Relaxed structures: Al2BAs3

Films of Al2BAs3 with (11-20) faces were cut to different thicknesses. Each has the bulk's composition, and bare surfaces. Indices refer to the conventional cell of the ordered crystal (P3m1). On the cubic axes of the simpler crystal in which B and Al aren't told apart, (11-20) is of the type {110}. The in-plane lattice was held at the bulk's, and all atoms relaxed.

The (11-20) surface of Al2BAs3 (P3m1), 3.8 Å film, relaxed in PBEsol (GPAW):
12
Lattice="9.5116 0 0 0 6.5849 0 0 0 14.9019" pbc="T T F"
As 2.153 3.636 6.132
As 8.375 1.112 6.153
As 5.688 5.707 6.837
B 6.604 0.926 7.15
Al 0.016 2.997 7.189
Al 3.321 5.376 7.378
Al 3.321 2.084 7.523
Al 0.016 6.29 7.713
B 6.604 4.218 7.752
As 5.688 2.415 8.064
As 8.375 4.405 8.749
As 2.153 0.343 8.77

The (11-20) surface of Al2BAs3 (P3m1), 5.7 Å film, relaxed in PBEsol (GPAW):
18
Lattice="9.5116 0 0 0 6.5849 0 0 0 16.8037" pbc="T T F"
As 8.343 1.091 6.138
As 2.443 3.168 6.092
Al 0.076 3.046 6.757
Al 3.19 5.277 6.916
As 5.675 5.715 7.14
B 6.785 0.926 7.501
As 2.031 0.209 8.402
Al 8.995 0.372 8.402
Al 3.157 2.436 8.402
As 5.651 2.424 8.402
B 6.546 4.271 8.402
As 8.579 4.523 8.402
B 6.785 0.926 9.302
As 5.675 5.715 9.664
Al 3.19 5.277 9.887
Al 0.076 3.046 10.047
As 8.343 1.091 10.665
As 2.443 3.168 10.712

The (11-20) surface of Al2BAs3 (P3m1), 7.6 Å film, relaxed in PBEsol (GPAW):
24
Lattice="9.5116 0 0 0 6.5849 0 0 0 18.7056" pbc="T T F"
As 2.398 3.26 6.036
As 8.316 1.055 6.119
Al 0.064 3.046 6.829
As 5.84 5.581 6.761
Al 3.408 5.258 6.968
B 6.561 0.94 7.16
Al 9.282 0.129 8.191
Al 3.182 2.357 8.196
As 2.23 0.139 8.452
As 5.709 2.289 8.462
B 6.377 4.418 8.484
As 8.458 4.453 8.458
B 6.377 1.126 10.222
As 8.458 1.161 10.247
As 5.709 5.581 10.243
As 2.23 3.431 10.253
Al 9.282 3.421 10.515
Al 3.182 5.65 10.51
B 6.561 4.233 11.546
Al 3.408 1.966 11.738
As 5.84 2.289 11.945
Al 0.064 6.338 11.877
As 8.316 4.347 12.587
As 2.398 6.552 12.67

The (11-20) surface of Al2BAs3 (P3m1), 9.5 Å film, relaxed in PBEsol (GPAW):
30
Lattice="9.5116 0 0 0 6.5849 0 0 0 20.6074" pbc="T T F"
As 2.431 3.217 6.039
As 8.29 1.023 6.115
Al 0.077 3.009 6.773
As 5.84 5.573 6.826
Al 3.402 5.233 6.945
B 6.587 0.924 7.224
Al 9.216 0.125 8.235
Al 3.236 2.33 8.206
As 2.174 0.154 8.329
As 8.47 4.428 8.372
As 5.727 2.277 8.539
B 6.385 4.418 8.557
B 6.344 1.147 10.304
As 8.43 1.154 10.304
As 2.431 3.351 10.304
Al 9.487 3.361 10.304
As 5.752 5.517 10.304
Al 3.203 5.651 10.304
As 5.727 2.277 12.069
B 6.385 4.418 12.05
As 8.47 4.428 12.236
As 2.174 0.154 12.278
Al 9.216 0.125 12.372
Al 3.236 2.33 12.401
B 6.587 0.924 13.383
Al 3.402 5.233 13.663
Al 0.077 3.009 13.835
As 5.84 5.573 13.782
As 8.29 1.023 14.492
As 2.431 3.217 14.569
